Relaxed structures: YPt2Pd

In YPt2Pd, a fraction x of the Y atoms was replaced by Sc. Every composition used one cell of 12 atoms with 3 of these sites, and the atoms and the lattice relaxed.

YPt2Pd (Cmmm), relaxed in r2SCAN (our DFT code):
{"group": "Cmmm", "cell": {"a": 5.75, "b": 5.751, "c": 4.158}, "sites": [["Pd", "2b", 0, 0.5, 0], ["Pt", "4f", 0.25, 0.25, 0.5], ["Y", "2a", 0, 0, 0]]}

YPt2Pd (started in Cmmm), relaxed in PBEsol (our DFT code):
{"group": "C2/m", "cell": {"a": 5.705, "b": 5.707, "c": 4.113, "beta": 90.02}, "sites": [["Pd", "2b", 0, 0.5, 0], ["Pt", "4f", 0.25, 0.25, 0.5], ["Y", "2a", 0, 0, 0]]}

YPt2Pd (Cmmm), relaxed in BEEF-vdW (VASP):
{"group": "Cmmm", "cell": {"a": 5.832, "b": 5.833, "c": 4.209}, "sites": [["Pd", "2b", 0, 0.5, 0], ["Pt", "4f", 0.25, 0.25, 0.5], ["Y", "2a", 0, 0, 0]]}

YPt2Pd (started in Cmmm), relaxed in r2SCAN+SOC (our DFT code):
{"group": "C2/m", "cell": {"a": 5.742, "b": 5.743, "c": 4.162, "beta": 90.01}, "sites": [["Pd", "2b", 0, 0.5, 0], ["Pt", "4f", 0.25, 0.25, 0.5], ["Y", "2a", 0, 0, 0]]}

YPt2Pd (Cmmm), relaxed in HSEsol (our DFT code):
{"group": "Cmmm", "cell": {"a": 5.663, "b": 5.664, "c": 4.149}, "sites": [["Pd", "2b", 0, 0.5, 0], ["Pt", "4f", 0.25, 0.25, 0.5], ["Y", "2a", 0, 0, 0]]}

YPt2Pd (started in Cmmm), relaxed in HSE06 (our DFT code):
{"group": "P4/mmm", "cell": {"a": 4.044, "c": 4.189}, "sites": [["Pd", "1c", 0.5, 0.5, 0], ["Pt", "2e", 0, 0.5, 0.5], ["Y", "1a", 0, 0, 0]]}

Y2ScPt6Pd3 (C2/m), relaxed in PBEsol (our DFT code):
{"group": "C2/m", "cell": {"a": 9.913, "b": 5.665, "c": 6.966, "beta": 90.8}, "sites": [["Pd", "2b", 0, 0.5, 0], ["Pd", "4i", 0.1648, 0, 0.328], ["Pt", "4e", 0.25, 0.25, 0], ["Pt", "8j", 0.082, 0.2464, 0.6729], ["Sc", "2a", 0, 0, 0], ["Y", "4i", 0.1665, 0.5, 0.3367]]}

Y2ScPt6Pd3 (C2/m), relaxed in BEEF-vdW (VASP):
{"group": "C2/m", "cell": {"a": 10.133, "b": 5.788, "c": 7.117, "beta": 90.85}, "sites": [["Pd", "2b", 0, 0.5, 0], ["Pd", "4i", 0.1646, 0, 0.3278], ["Pt", "4e", 0.25, 0.25, 0], ["Pt", "8j", 0.0821, 0.246, 0.6733], ["Sc", "2a", 0, 0, 0], ["Y", "4i", 0.1662, 0.5, 0.3369]]}

Y2ScPt6Pd3 (C2/m), relaxed in r2SCAN+SOC (our DFT code):
{"group": "C2/m", "cell": {"a": 10.005, "b": 5.7, "c": 7.02, "beta": 91.05}, "sites": [["Pd", "2b", 0, 0.5, 0], ["Pd", "4i", 0.1645, 0, 0.3276], ["Pt", "4e", 0.25, 0.25, 0], ["Pt", "8j", 0.0821, 0.2459, 0.6736], ["Sc", "2a", 0, 0, 0], ["Y", "4i", 0.1661, 0.5, 0.3372]]}

Y2ScPt6Pd3 (C2/m), relaxed in HSEsol (our DFT code):
{"group": "C2/m", "cell": {"a": 9.944, "b": 5.623, "c": 6.952, "beta": 91.66}, "sites": [["Pd", "2b", 0, 0.5, 0], ["Pd", "4i", 0.1647, 0, 0.3281], ["Pt", "4e", 0.25, 0.25, 0], ["Pt", "8j", 0.082, 0.2466, 0.6726], ["Sc", "2a", 0, 0, 0], ["Y", "4i", 0.1664, 0.5, 0.3361]]}

Y2ScPt6Pd3 (C2/m), relaxed in HSE06 (our DFT code):
{"group": "C2/m", "cell": {"a": 10.045, "b": 5.674, "c": 7.019, "beta": 91.74}, "sites": [["Pd", "2b", 0, 0.5, 0], ["Pd", "4i", 0.1645, 0, 0.3279], ["Pt", "4e", 0.25, 0.25, 0], ["Pt", "8j", 0.0821, 0.2464, 0.6729], ["Sc", "2a", 0, 0, 0], ["Y", "4i", 0.1663, 0.5, 0.3361]]}

YSc2Pt6Pd3 (C2/m), relaxed in PBEsol (our DFT code):
{"group": "C2/m", "cell": {"a": 9.806, "b": 5.621, "c": 6.9, "beta": 90.55}, "sites": [["Pd", "2a", 0, 0, 0], ["Pd", "4i", 0.1683, 0.5, 0.3376], ["Pt", "4e", 0.25, 0.25, 0], ["Pt", "8j", 0.0849, 0.2467, 0.6611], ["Sc", "4i", 0.1668, 0, 0.3307], ["Y", "2b", 0, 0.5, 0]]}

YSc2Pt6Pd3 (C2/m), relaxed in HSEsol (our DFT code):
{"group": "C2/m", "cell": {"a": 9.827, "b": 5.583, "c": 6.885, "beta": 91.28}, "sites": [["Pd", "2a", 0, 0, 0], ["Pd", "4i", 0.1684, 0.5, 0.3376], ["Pt", "4e", 0.25, 0.25, 0], ["Pt", "8j", 0.0849, 0.2467, 0.6612], ["Sc", "4i", 0.167, 0, 0.3312], ["Y", "2b", 0, 0.5, 0]]}

ScPt2Pd (P4/mmm), relaxed in r2SCAN (our DFT code):
{"group": "P4/mmm", "cell": {"a": 3.968, "c": 3.995}, "sites": [["Pd", "1c", 0.5, 0.5, 0], ["Pt", "2e", 0, 0.5, 0.5], ["Sc", "1a", 0, 0, 0]]}

ScPt2Pd (P4/mmm), relaxed in PBEsol (our DFT code):
{"group": "P4/mmm", "cell": {"a": 3.94, "c": 3.964}, "sites": [["Pd", "1c", 0.5, 0.5, 0], ["Pt", "2e", 0, 0.5, 0.5], ["Sc", "1a", 0, 0, 0]]}

ScPt2Pd (P4/mmm), relaxed in BEEF-vdW (VASP):
{"group": "P4/mmm", "cell": {"a": 4.02, "c": 4.045}, "sites": [["Pd", "1c", 0.5, 0.5, 0], ["Pt", "2e", 0, 0.5, 0.5], ["Sc", "1a", 0, 0, 0]]}

ScPt2Pd (started in P4/mmm), relaxed in r2SCAN+SOC (our DFT code):
{"group": "Cmmm", "cell": {"a": 5.602, "b": 5.604, "c": 3.998}, "sites": [["Pd", "2b", 0, 0.5, 0], ["Pt", "4f", 0.25, 0.25, 0.5], ["Sc", "2a", 0, 0, 0]]}

ScPt2Pd (started in P4/mmm), relaxed in HSEsol (our DFT code):
{"group": "Cmmm", "cell": {"a": 5.542, "b": 5.543, "c": 3.977}, "sites": [["Pd", "2b", 0, 0.5, 0], ["Pt", "4f", 0.25, 0.25, 0.5], ["Sc", "2a", 0, 0, 0]]}

ScPt2Pd (started in P4/mmm), relaxed in HSE06 (our DFT code):
{"group": "Cmmm", "cell": {"a": 5.587, "b": 5.588, "c": 4.021}, "sites": [["Pd", "2b", 0, 0.5, 0], ["Pt", "4f", 0.25, 0.25, 0.5], ["Sc", "2a", 0, 0, 0]]}
